Relaxed structures: CsRbGeBr4

In CsRbGeBr4, a fraction x of the Br atoms was replaced by Cl. Every composition used one cell of 7 atoms with 4 of these sites, and the atoms and the lattice relaxed.

CsRbGeBr4 (I4mm), relaxed in HSE06 (our DFT code):
{"group": "I4mm", "cell": {"a": 5.519, "c": 17.753}, "sites": [["Br", "2a", 0, 0, 0.2025], ["Br", "2a", 0, 0, 0.5212], ["Br", "4b", 0, 0.5, 0.3542], ["Cs", "2a", 0, 0, 0.0003], ["Ge", "2a", 0, 0, 0.3552], ["Rb", "2a", 0, 0, 0.7175]]}

CsRbGeBr4 (I4mm), relaxed in LDA (VASP):
{"group": "I4mm", "cell": {"a": 5.332, "c": 17.019}, "sites": [["Br", "2a", 0, 0, 0.1983], ["Br", "2a", 0, 0, 0.5224], ["Br", "4b", 0, 0.5, 0.3548], ["Cs", "2a", 0, 0, 0.9988], ["Ge", "2a", 0, 0, 0.3574], ["Rb", "2a", 0, 0, 0.7186]]}

CsRbGeBr4 (I4mm), relaxed in HISS (our DFT code):
{"group": "I4mm", "cell": {"a": 5.507, "c": 17.603}, "sites": [["Br", "2a", 0, 0, 0.2025], ["Br", "2a", 0, 0, 0.5219], ["Br", "4b", 0, 0.5, 0.354], ["Cs", "2a", 0, 0, 0.9996], ["Ge", "2a", 0, 0, 0.3551], ["Rb", "2a", 0, 0, 0.718]]}

CsRbGeBr3Cl (I4mm), unstable to distortion according to a learned potential, relaxed in PBEsol (our DFT code):
{"group": "I4mm", "cell": {"a": 5.415, "c": 17.091}, "sites": [["Br", "2a", 0, 0, 0.1991], ["Br", "4b", 0, 0.5, 0.3569], ["Cl", "2a", 0, 0, 0.5161], ["Cs", "2a", 0, 0, 0.9988], ["Ge", "2a", 0, 0, 0.3633], ["Rb", "2a", 0, 0, 0.7139]]}

CsRbGeBr3Cl (I4mm), unstable to distortion according to a learned potential, relaxed in r2SCAN (our DFT code):
{"group": "I4mm", "cell": {"a": 5.471, "c": 17.387}, "sites": [["Br", "2a", 0, 0, 0.1992], ["Br", "4b", 0, 0.5, 0.3568], ["Cl", "2a", 0, 0, 0.5148], ["Cs", "2a", 0, 0, 0.9994], ["Ge", "2a", 0, 0, 0.3636], ["Rb", "2a", 0, 0, 0.7142]]}

CsRbGeBr3Cl (I4mm), unstable to distortion according to a learned potential, relaxed in HISS (our DFT code):
{"group": "I4mm", "cell": {"a": 5.501, "c": 17.317}, "sites": [["Br", "2a", 0, 0, 0.1988], ["Br", "4b", 0, 0.5, 0.3575], ["Cl", "2a", 0, 0, 0.5136], ["Cs", "2a", 0, 0, 0.9989], ["Ge", "2a", 0, 0, 0.3644], ["Rb", "2a", 0, 0, 0.7144]]}

CsRbGeBr2Cl2 (I4mm), unstable to distortion according to a learned potential, relaxed in PBEsol (our DFT code):
{"group": "I4mm", "cell": {"a": 5.42, "c": 16.618}, "sites": [["Br", "4b", 0, 0.5, 0.3544], ["Cl", "2a", 0, 0, 0.2024], ["Cl", "2a", 0, 0, 0.5198], ["Cs", "2a", 0, 0, 0.0029], ["Ge", "2a", 0, 0, 0.3567], ["Rb", "2a", 0, 0, 0.7144]]}

CsRbGeBr2Cl2 (I4mm), unstable to distortion according to a learned potential, relaxed in r2SCAN (our DFT code):
{"group": "I4mm", "cell": {"a": 5.473, "c": 16.923}, "sites": [["Br", "4b", 0, 0.5, 0.3533], ["Cl", "2a", 0, 0, 0.2046], ["Cl", "2a", 0, 0, 0.5223], ["Cs", "2a", 0, 0, 0.0036], ["Ge", "2a", 0, 0, 0.3537], ["Rb", "2a", 0, 0, 0.7142]]}

CsRbGeBr2Cl2 (I4mm), unstable to distortion according to a learned potential, relaxed in LDA (VASP):
{"group": "I4mm", "cell": {"a": 5.325, "c": 16.301}, "sites": [["Br", "4b", 0, 0.5, 0.3541], ["Cl", "2a", 0, 0, 0.2007], ["Cl", "2a", 0, 0, 0.5214], ["Cs", "2a", 0, 0, 0.0026], ["Ge", "2a", 0, 0, 0.3572], ["Rb", "2a", 0, 0, 0.715]]}

CsRbGeBr2Cl2 (I4mm), unstable to distortion according to a learned potential, relaxed in HISS (our DFT code):
{"group": "I4mm", "cell": {"a": 5.508, "c": 16.824}, "sites": [["Br", "4b", 0, 0.5, 0.3524], ["Cl", "2a", 0, 0, 0.2057], ["Cl", "2a", 0, 0, 0.5239], ["Cs", "2a", 0, 0, 0.0031], ["Ge", "2a", 0, 0, 0.3531], ["Rb", "2a", 0, 0, 0.7144]]}

CsRbGeBrCl3 (Imm2), unstable to distortion according to a learned potential, relaxed in PBEsol (our DFT code):
{"group": "Imm2", "cell": {"a": 5.196, "b": 5.391, "c": 16.67}, "sites": [["Br", "2a", 0, 0, 0.6463], ["Cl", "2a", 0, 0, 0.1451], ["Cl", "2b", 0, 0.5, 0.4801], ["Cl", "2b", 0, 0.5, 0.7975], ["Cs", "2b", 0, 0.5, 0.9976], ["Ge", "2b", 0, 0.5, 0.6434], ["Rb", "2b", 0, 0.5, 0.2851]]}

CsRbGeBrCl3 (Imm2), unstable to distortion according to a learned potential, relaxed in r2SCAN (our DFT code):
{"group": "Imm2", "cell": {"a": 5.247, "b": 5.44, "c": 16.967}, "sites": [["Br", "2b", 0, 0.5, 0.6471], ["Cl", "2a", 0, 0, 0.4771], ["Cl", "2a", 0, 0, 0.7951], ["Cl", "2b", 0, 0.5, 0.1474], ["Cs", "2a", 0, 0, 0.9969], ["Ge", "2a", 0, 0, 0.6464], ["Rb", "2a", 0, 0, 0.285]]}

CsRbGeBrCl3 (Imm2), unstable to distortion according to a learned potential, relaxed in HISS (our DFT code):
{"group": "Imm2", "cell": {"a": 5.27, "b": 5.478, "c": 16.904}, "sites": [["Br", "2b", 0, 0.5, 0.6478], ["Cl", "2a", 0, 0, 0.4753], ["Cl", "2a", 0, 0, 0.7938], ["Cl", "2b", 0, 0.5, 0.1489], ["Cs", "2a", 0, 0, 0.997], ["Ge", "2a", 0, 0, 0.6472], ["Rb", "2a", 0, 0, 0.2849]]}

CsRbGeCl4 (I4mm), relaxed in PBEsol (our DFT code):
{"group": "I4mm", "cell": {"a": 5.178, "c": 16.616}, "sites": [["Cl", "2a", 0, 0, 0.2022], ["Cl", "2a", 0, 0, 0.5206], ["Cl", "4b", 0, 0.5, 0.3539], ["Cs", "2a", 0, 0, 0.0003], ["Ge", "2a", 0, 0, 0.3564], ["Rb", "2a", 0, 0, 0.7176]]}

CsRbGeCl4 (I4mm), relaxed in r2SCAN (our DFT code):
{"group": "I4mm", "cell": {"a": 5.226, "c": 16.89}, "sites": [["Cl", "2a", 0, 0, 0.2046], ["Cl", "2a", 0, 0, 0.5238], ["Cl", "4b", 0, 0.5, 0.3522], ["Cs", "2a", 0, 0, 0.0007], ["Ge", "2a", 0, 0, 0.3538], ["Rb", "2a", 0, 0, 0.7176]]}

CsRbGeCl4 (I4mm), relaxed in HISS (our DFT code):
{"group": "I4mm", "cell": {"a": 5.251, "c": 16.86}, "sites": [["Cl", "2a", 0, 0, 0.2061], ["Cl", "2a", 0, 0, 0.5255], ["Cl", "4b", 0, 0.5, 0.351], ["Cs", "2a", 0, 0, 0.0008], ["Ge", "2a", 0, 0, 0.353], ["Rb", "2a", 0, 0, 0.7176]]}
